Relaxed structures: MgHgSe2

The Mg and Hg atoms of MgHgSe2 were arranged in different patterns on the sites that they share. All patterns used one cell of 16 atoms with 8 of these sites, and the atoms and the lattice relaxed.

MgHgSe2 (P1), relaxed in HSE06 (VASP):
16
Lattice="7.1178 -2.1537 -0.0039 -1.3083 4.3069 7.2635 -1.3079 -4.3068 7.2635" pbc="T T T"
Mg 7.112 -2.153 0.014
Se 3.862 -0.001 3.217
Hg -0.619 -2.154 3.674
Hg -0.619 2.153 3.674
Se 0.065 0 5.102
Mg 2.61 -4.307 5.469
Mg 2.61 0 5.469
Se 3.288 -2.153 6.723
Se 3.288 2.153 6.723
Mg 5.804 -2.153 7.277
Se -0.707 -2.153 8.56
Se -0.708 2.154 8.56
Hg 1.932 -2.154 9.03
Hg 1.932 2.153 9.03
Se 2.554 0 10.481
Se -1.244 0 12.366

MgHgSe2 (P1), relaxed in PBEsol (VASP):
16
Lattice="7.0953 -2.1497 -0.008 -1.3083 4.2989 7.2139 -1.3079 -4.2989 7.2139" pbc="T T T"
Mg -0.006 0 0.032
Se 3.856 -0.001 3.174
Hg -0.627 -2.149 3.662
Hg -0.627 2.15 3.662
Se 0.056 0 5.066
Mg 2.598 -4.299 5.422
Mg 2.598 0 5.422
Se 3.274 -2.15 6.668
Se 3.274 2.149 6.668
Mg -1.314 0 7.245
Se -0.705 -2.149 8.517
Se -0.705 2.15 8.517
Hg 1.921 -2.15 8.959
Hg 1.92 2.149 8.959
Se 2.548 -0.001 10.388
Se -1.252 0 12.28

MgHgSe2 (P1), relaxed in r2SCAN (VASP):
16
Lattice="7.1186 -2.1545 -0.0051 -1.3095 4.3088 7.259 -1.3094 -4.3087 7.259" pbc="T T T"
Mg 7.112 -2.153 0.019
Se 3.857 0 3.213
Hg -0.623 -2.155 3.682
Hg -0.623 2.154 3.682
Se 0.072 0 5.115
Mg 2.613 -4.31 5.464
Mg 2.613 -0.001 5.464
Se 3.297 -2.156 6.703
Se 3.297 2.153 6.703
Mg 5.803 -2.153 7.278
Se -0.719 -2.153 8.552
Se -0.719 2.156 8.552
Hg 1.928 -2.154 9.011
Hg 1.928 2.155 9.011
Se 2.548 0 10.472
Se -1.238 0 12.374

MgHgSe2 (Pm), relaxed in HSE06 (VASP):
{"group": "Pm", "cell": {"a": 4.311, "b": 4.312, "c": 5.99, "beta": 90.01}, "sites": [["Hg", "1b", 0.4975, 0.5, 0.502], ["Mg", "1a", 0.9982, 0, 0.002], ["Se", "1a", 0.4982, 0, 0.2382], ["Se", "1b", 0.9978, 0.5, 0.766]]}

MgHgSe2 (started in Pm), relaxed in PBEsol (VASP):
{"group": "P-4m2", "cell": {"a": 4.304, "c": 5.941}, "sites": [["Hg", "1c", 0.5, 0.5, 0.5], ["Mg", "1a", 0, 0, 0], ["Se", "2g", 0, 0.5, 0.2373]]}

MgHgSe2 (Pm), relaxed in r2SCAN (VASP):
{"group": "Pm", "cell": {"a": 4.315, "b": 4.315, "c": 5.982, "beta": 90.0}, "sites": [["Hg", "1a", 0.4982, 0, 0.4979], ["Mg", "1b", 0.9977, 0.5, 0.9979], ["Se", "1a", 0.9981, 0, 0.2323], ["Se", "1b", 0.4977, 0.5, 0.7635]]}

MgHgSe2 (Cc), relaxed in HSE06 (VASP):
{"group": "Cc", "cell": {"a": 14.88, "b": 8.545, "c": 7.437, "beta": 109.62}, "sites": [["Hg", "4a", 0.13, 0.3712, 0.0048], ["Hg", "4a", 0.3779, 0.1276, 0.9957], ["Mg", "4a", 0.1286, 0.122, 0.4979], ["Mg", "4a", 0.3805, 0.3742, 0.501], ["Se", "4a", 0.0646, 0.1166, 0.1302], ["Se", "4a", 0.0683, 0.368, 0.6227], ["Se", "4a", 0.3124, 0.1304, 0.6134], ["Se", "4a", 0.3207, 0.3833, 0.1342]]}

MgHgSe2 (Cc), relaxed in PBEsol (VASP):
{"group": "Cc", "cell": {"a": 14.836, "b": 8.499, "c": 7.416, "beta": 109.69}, "sites": [["Hg", "4a", 0.1299, 0.3712, 0.005], ["Hg", "4a", 0.3782, 0.1292, 0.9946], ["Mg", "4a", 0.1289, 0.122, 0.4988], ["Mg", "4a", 0.3803, 0.3729, 0.5001], ["Se", "4a", 0.0646, 0.1171, 0.1307], ["Se", "4a", 0.0682, 0.3689, 0.6241], ["Se", "4a", 0.3129, 0.1285, 0.6138], ["Se", "4a", 0.3201, 0.3835, 0.1327]]}

MgHgSe2 (Cc), relaxed in r2SCAN (VASP):
{"group": "Cc", "cell": {"a": 14.882, "b": 8.542, "c": 7.439, "beta": 109.64}, "sites": [["Hg", "4a", 0.13, 0.3703, 0.0051], ["Hg", "4a", 0.3779, 0.1286, 0.9948], ["Mg", "4a", 0.1287, 0.1214, 0.4982], ["Mg", "4a", 0.3805, 0.3738, 0.501], ["Se", "4a", 0.0643, 0.1155, 0.1313], ["Se", "4a", 0.0686, 0.3674, 0.6225], ["Se", "4a", 0.3119, 0.1305, 0.6117], ["Se", "4a", 0.3212, 0.3845, 0.1353]]}

MgHgSe2 (Cm), relaxed in HSE06 (VASP):
{"group": "Cm", "cell": {"a": 7.453, "b": 4.304, "c": 7.382, "beta": 109.65}, "sites": [["Hg", "2a", 0.0073, 0.5, 0.4973], ["Mg", "2a", 0.0102, 0, 0.0055], ["Se", "2a", 0.3793, 0, 0.1129], ["Se", "2a", 0.3863, 0.5, 0.6342]]}

MgHgSe2 (Cm), relaxed in PBEsol (VASP):
{"group": "Cm", "cell": {"a": 7.435, "b": 4.292, "c": 7.335, "beta": 109.76}, "sites": [["Hg", "2a", 0.0048, 0.5, 0.5021], ["Mg", "2a", 0.002, 0, 0.9933], ["Se", "2a", 0.1265, 0, 0.3672], ["Se", "2a", 0.1334, 0.5, 0.8875]]}

MgHgSe2 (Cm), relaxed in r2SCAN (VASP):
{"group": "Cm", "cell": {"a": 7.453, "b": 4.303, "c": 7.384, "beta": 109.67}, "sites": [["Hg", "2a", 0.0051, 0.5, 0.5033], ["Mg", "2a", 0.0022, 0, 0.9936], ["Se", "2a", 0.1255, 0, 0.3645], ["Se", "2a", 0.1338, 0.5, 0.8886]]}
